Relaxed structures from a DFT study of As on Sn's site in SnO2 (P42/mnm)

They can include metastable forms, forms that only their symmetry keeps from distorting, and reference structures, such as a clean host or a free molecule. Many lattices were held, and may come from another functional.

A supercell with the defect (1 As, 48 O and 23 Sn atoms, charge +1), relaxed in r2SCAN:
72
Lattice="9.5296 0 0 0 9.5296 0 0 0 9.6208" pbc="T T T"
As 0 0 0
Sn 4.765 0 0
O 1.34 1.34 0
O 6.203 1.47 0
O 3.264 3.264 0
O 8.059 3.327 0
Sn 0 4.765 0
Sn 4.765 4.765 0
O 1.47 6.203 0
O 6.266 6.265 0
O 3.327 8.059 0
O 8.19 8.19 0
O 8.661 0.869 1.429
O 0.868 8.662 1.429
O 3.822 0.913 1.599
Sn 2.355 2.355 1.603
Sn 7.15 2.38 1.583
O 0.913 3.822 1.599
O 5.689 3.841 1.597
O 3.841 5.689 1.596
O 8.616 5.708 1.599
Sn 2.379 7.15 1.582
Sn 7.175 7.175 1.603
O 5.708 8.616 1.599
Sn 0 0.001 3.179
Sn 4.765 0 3.202
O 1.442 1.442 3.205
O 6.266 1.427 3.187
O 3.299 3.299 3.197
O 8.103 3.264 3.187
Sn 0 4.765 3.202
Sn 4.765 4.765 3.204
O 6.231 6.23 3.197
O 1.427 6.265 3.186
O 3.264 8.103 3.186
O 8.088 8.088 3.205
O 3.854 0.936 4.81
O 8.612 0.918 4.811
Sn 2.388 2.388 4.81
Sn 7.156 2.373 4.811
O 5.697 3.833 4.811
O 0.936 3.853 4.81
O 3.833 5.697 4.81
O 8.594 5.676 4.81
Sn 7.142 7.142 4.81
Sn 2.373 7.157 4.81
O 0.917 8.612 4.81
O 5.676 8.594 4.81
Sn 0 0 6.442
Sn 4.765 0 6.419
O 1.442 1.442 6.416
O 6.265 1.427 6.435
O 3.299 3.299 6.424
O 8.102 3.264 6.435
Sn 0 4.765 6.419
Sn 4.765 4.765 6.417
O 6.231 6.23 6.424
O 1.427 6.265 6.434
O 3.264 8.103 6.434
O 8.088 8.088 6.416
O 3.822 0.913 8.022
Sn 2.355 2.354 8.018
Sn 7.15 2.379 8.039
O 0.913 3.822 8.022
O 5.689 3.841 8.024
O 3.841 5.689 8.024
O 8.616 5.708 8.022
Sn 2.379 7.15 8.038
Sn 7.175 7.175 8.018
O 5.708 8.616 8.022
O 8.662 0.868 8.192
O 0.869 8.661 8.191

A supercell with the defect (1 As, 128 O and 63 Sn atoms, charge +1), relaxed in r2SCAN:
192
Lattice="-9.5296 -9.5296 0 9.5296 -9.5296 0 0 -9.5296 12.8278" pbc="T T T"
O -1.467 -15.733 0
Sn 0 -14.285 0
O -3.306 -12.837 0
O 1.461 -12.839 0
O -6.204 -10.997 0
O -1.458 -10.987 0
O 3.309 -10.99 0
Sn -4.755 -9.53 0
Sn 0 -9.53 0
Sn 4.755 -9.529 0
O -8.19 -8.19 0
O -3.309 -8.069 0
O 1.458 -8.072 0
O 6.204 -8.063 0
O -6.263 -6.263 0
O -1.461 -6.22 0
O 3.306 -6.223 0
Sn -4.765 -4.765 0
Sn 0 -4.774 0
Sn 4.765 -4.765 0
O -3.266 -3.266 0
O 1.467 -3.326 0
O -1.34 -1.339 0
As 0 0 0
O -0.869 -18.19 1.421
O -8.661 -10.399 1.421
Sn -2.383 -16.676 1.58
Sn 2.356 -16.703 1.601
O -3.838 -15.221 1.604
O 0.916 -15.24 1.592
O -5.691 -13.367 1.604
O -0.922 -13.371 1.607
O 3.843 -13.372 1.594
Sn -7.147 -11.912 1.58
Sn -2.381 -11.911 1.605
Sn 2.38 -11.91 1.604
Sn 7.174 -11.886 1.601
O -3.842 -10.452 1.607
O 0.924 -10.454 1.607
O 5.71 -10.446 1.592
O -5.71 -8.613 1.592
O -0.924 -8.605 1.606
O 3.842 -8.607 1.607
Sn -2.38 -7.149 1.604
Sn 2.382 -7.148 1.605
O -3.843 -5.687 1.594
O 0.922 -5.688 1.607
O -0.916 -3.82 1.592
Sn 0 -19.059 3.16
O -3.261 -17.635 3.179
O 1.442 -17.618 3.194
O -1.424 -15.798 3.179
O 3.298 -15.761 3.196
Sn -4.765 -14.294 3.203
Sn 0.005 -14.299 3.204
Sn 4.765 -14.294 3.206
O -8.105 -12.791 3.179
O -3.307 -12.838 3.205
O 1.463 -12.844 3.206
O 6.232 -12.828 3.196
O -6.268 -10.953 3.179
O -1.457 -10.986 3.209
O 3.314 -10.993 3.206
O 8.088 -10.971 3.194
Sn -4.769 -9.524 3.204
Sn 0 -9.529 3.214
Sn 4.77 -9.535 3.204
O -3.314 -8.066 3.206
O 1.457 -8.073 3.209
O -1.463 -6.215 3.206
O 3.308 -6.221 3.205
Sn -0.005 -4.76 3.204
O 0.92 -19.98 4.776
O -0.92 -18.139 4.776
O 3.835 -18.133 4.807
Sn -2.377 -16.682 4.801
Sn 2.385 -16.674 4.81
O -3.834 -15.225 4.8
O 0.925 -15.224 4.807
O 5.689 -15.219 4.811
O -5.695 -13.364 4.8
O -0.931 -13.381 4.805
O 3.841 -13.37 4.811
O 8.604 -13.364 4.807
Sn -7.153 -11.906 4.801
Sn -2.382 -11.912 4.809
Sn 2.382 -11.911 4.814
Sn 7.144 -11.915 4.81
O -3.852 -10.46 4.805
O 0.925 -10.454 4.821
O 5.695 -10.455 4.807
O -0.925 -8.604 4.821
O 3.852 -8.599 4.805
Sn -2.382 -7.147 4.814
Sn 2.382 -7.147 4.809
O 0.931 -5.678 4.805
O 1.454 -22.362 6.407
O -1.458 -20.517 6.409
O 3.303 -20.512 6.407
Sn 0 -19.059 6.395
O -3.303 -17.606 6.407
O 1.458 -17.602 6.409
O -6.221 -15.75 6.411
O -1.453 -15.756 6.407
O 3.308 -15.75 6.417
Sn -4.765 -14.294 6.409
Sn 0 -14.294 6.414
Sn 4.765 -14.294 6.419
O -3.308 -12.838 6.411
O 1.453 -12.833 6.421
O 6.221 -12.838 6.417
O -1.458 -10.987 6.419
O 3.303 -10.983 6.421
Sn -4.765 -9.53 6.414
Sn 0 -9.529 6.432
Sn 4.765 -9.53 6.414
O -3.303 -8.076 6.421
O 1.458 -8.072 6.419
O -1.454 -6.226 6.421
Sn 0 -4.765 6.414
O -0.931 -22.911 8.023
Sn -2.382 -21.441 8.018
Sn 2.382 -21.441 8.014
O -3.852 -19.99 8.023
O 0.925 -19.984 8.006
O -5.695 -18.134 8.02
O -0.925 -18.134 8.006
O 3.852 -18.128 8.023
Sn -7.144 -16.674 8.018
Sn -2.382 -16.677 8.014
Sn 2.382 -16.677 8.018
Sn 7.153 -16.682 8.027
O -8.604 -15.224 8.02
O -3.841 -15.219 8.017
O 0.931 -15.207 8.023
O 5.695 -15.225 8.027
O -5.689 -13.37 8.017
O -0.925 -13.364 8.02
O 3.834 -13.364 8.027
Sn -2.385 -11.915 8.018
Sn 2.377 -11.906 8.027
O -3.835 -10.455 8.02
O 0.92 -10.45 8.052
O -0.92 -8.609 8.052
Sn 0.005 -23.829 9.624
O -3.307 -22.367 9.623
O 1.463 -22.374 9.621
O -1.457 -20.516 9.618
O 3.314 -20.522 9.621
Sn -4.77 -19.054 9.624
Sn 0 -19.059 9.613
Sn 4.769 -19.064 9.624
O -8.088 -17.618 9.634
O -3.314 -17.596 9.621
O 1.457 -17.602 9.618
O 6.268 -17.635 9.649
O -6.232 -15.761 9.632
O 3.307 -15.751 9.623
O 8.105 -15.797 9.649
O -1.463 -15.745 9.621
Sn -4.765 -14.294 9.622
Sn -0.005 -14.29 9.624
Sn 4.765 -14.294 9.625
O -3.298 -12.828 9.632
O 1.424 -12.791 9.649
O -1.442 -10.971 9.633
O 3.261 -10.953 9.649
Sn 0 -9.529 9.667
O 0.916 -24.769 11.236
O -0.922 -22.9 11.221
O 3.843 -22.902 11.234
Sn -2.382 -21.441 11.223
Sn 2.38 -21.44 11.223
O -3.842 -19.981 11.221
O 0.924 -19.984 11.221
O 5.71 -19.975 11.236
O -5.71 -18.143 11.236
O -0.924 -18.134 11.221
O 3.842 -18.137 11.221
Sn -7.174 -16.703 11.227
Sn -2.38 -16.679 11.223
Sn 2.382 -16.678 11.223
Sn 7.147 -16.676 11.248
O -3.843 -15.216 11.234
O 0.922 -15.218 11.221
O 5.691 -15.221 11.224
O 3.838 -13.367 11.224
O -0.916 -13.349 11.236
Sn -2.356 -11.885 11.226
Sn 2.383 -11.912 11.248
O 8.661 -18.19 11.407
O 0.869 -10.398 11.407

A supercell with the defect (1 As, 48 O and 23 Sn atoms, charge +1), relaxed in HSE06:
72
Lattice="9.5124 0 0 0 9.5124 0 0 0 9.5805" pbc="T T T"
As 0 0 0
Sn 4.756 0 0
O 1.335 1.335 0
O 6.193 1.469 0
O 3.255 3.255 0
O 8.044 3.319 0
Sn 0 4.756 0
Sn 4.756 4.756 0
O 1.469 6.193 0
O 6.257 6.257 0
O 3.319 8.044 0
O 8.177 8.177 0
O 8.648 0.865 1.421
O 0.864 8.648 1.42
O 3.815 0.91 1.592
Sn 2.349 2.349 1.596
Sn 7.136 2.376 1.576
O 0.91 3.815 1.592
O 5.677 3.836 1.589
O 3.836 5.677 1.589
O 8.602 5.697 1.592
Sn 2.376 7.136 1.576
Sn 7.163 7.163 1.596
O 5.697 8.602 1.592
Sn 0 0 3.165
Sn 4.756 0 3.189
O 1.439 1.439 3.191
O 6.253 1.428 3.173
O 3.292 3.292 3.184
O 8.085 3.259 3.173
Sn 0 4.756 3.189
Sn 4.756 4.756 3.191
O 6.221 6.221 3.184
O 1.428 6.253 3.172
O 3.259 8.085 3.172
O 8.073 8.073 3.191
O 3.846 0.932 4.79
O 8.597 0.915 4.79
Sn 2.384 2.384 4.79
Sn 7.143 2.369 4.79
O 0.932 3.846 4.79
O 5.685 3.827 4.79
O 3.827 5.685 4.79
O 8.581 5.667 4.79
Sn 2.369 7.143 4.79
Sn 7.129 7.129 4.79
O 0.915 8.597 4.79
O 5.667 8.581 4.79
Sn 0 0 6.415
Sn 4.756 0 6.392
O 1.439 1.439 6.389
O 6.253 1.428 6.408
O 3.292 3.292 6.397
O 8.085 3.259 6.408
Sn 0 4.756 6.392
Sn 4.756 4.756 6.39
O 6.221 6.221 6.397
O 1.428 6.253 6.408
O 3.259 8.085 6.408
O 8.073 8.073 6.389
O 3.815 0.91 7.988
Sn 2.349 2.349 7.984
Sn 7.136 2.376 8.005
O 0.91 3.815 7.989
O 5.677 3.836 7.992
O 3.836 5.677 7.991
O 8.602 5.697 7.988
Sn 2.376 7.136 8.005
Sn 7.163 7.163 7.984
O 5.697 8.602 7.989
O 8.648 0.864 8.16
O 0.865 8.648 8.16

A supercell with the defect (1 As, 48 O and 23 Sn atoms, charge +1), relaxed in PBEsol:
72
Lattice="9.5435 0 0 0 9.5435 0 0 0 9.6478" pbc="T T T"
As 0 0 0
Sn 4.772 0 0
O 1.348 1.348 0
O 6.212 1.476 0
O 3.268 3.268 0
O 8.068 3.332 0
Sn 0 4.772 0
Sn 4.772 4.772 0
O 1.476 6.212 0
O 6.276 6.276 0
O 3.332 8.068 0
O 8.195 8.195 0
O 8.672 0.871 1.44
O 0.871 8.673 1.44
O 3.829 0.913 1.603
Sn 2.358 2.358 1.608
Sn 7.16 2.384 1.588
O 0.913 3.829 1.603
O 5.695 3.849 1.602
O 3.849 5.695 1.601
O 8.631 5.714 1.603
Sn 2.384 7.16 1.587
Sn 7.185 7.185 1.608
O 5.714 8.631 1.603
Sn 0 0 3.189
Sn 4.772 0 3.211
O 1.446 1.446 3.215
O 6.277 1.43 3.196
O 3.302 3.302 3.206
O 8.114 3.267 3.196
Sn 0 4.772 3.211
Sn 4.772 4.772 3.213
O 6.241 6.242 3.206
O 1.43 6.277 3.196
O 3.267 8.113 3.196
O 8.097 8.098 3.215
O 3.862 0.937 4.824
O 8.626 0.917 4.824
Sn 2.392 2.392 4.824
Sn 7.167 2.377 4.824
O 5.703 3.841 4.824
O 0.937 3.862 4.824
O 3.841 5.703 4.824
O 8.607 5.681 4.824
Sn 2.377 7.167 4.824
Sn 7.152 7.152 4.824
O 0.917 8.626 4.823
O 5.681 8.607 4.824
Sn 4.772 0 6.436
O 1.447 1.446 6.433
O 3.302 3.302 6.442
Sn 0 4.772 6.436
Sn 4.772 4.772 6.435
O 6.242 6.241 6.442
O 8.098 8.097 6.433
Sn 0 0 6.459
O 6.277 1.43 6.452
O 8.113 3.267 6.452
O 1.43 6.277 6.451
O 3.267 8.114 6.451
O 3.829 0.913 8.045
Sn 2.358 2.358 8.04
O 0.913 3.829 8.045
O 5.695 3.849 8.047
O 3.849 5.695 8.046
O 8.631 5.714 8.045
Sn 7.185 7.185 8.04
O 5.714 8.631 8.045
Sn 7.16 2.384 8.06
Sn 2.384 7.16 8.06
O 8.673 0.871 8.208
O 0.871 8.672 8.208
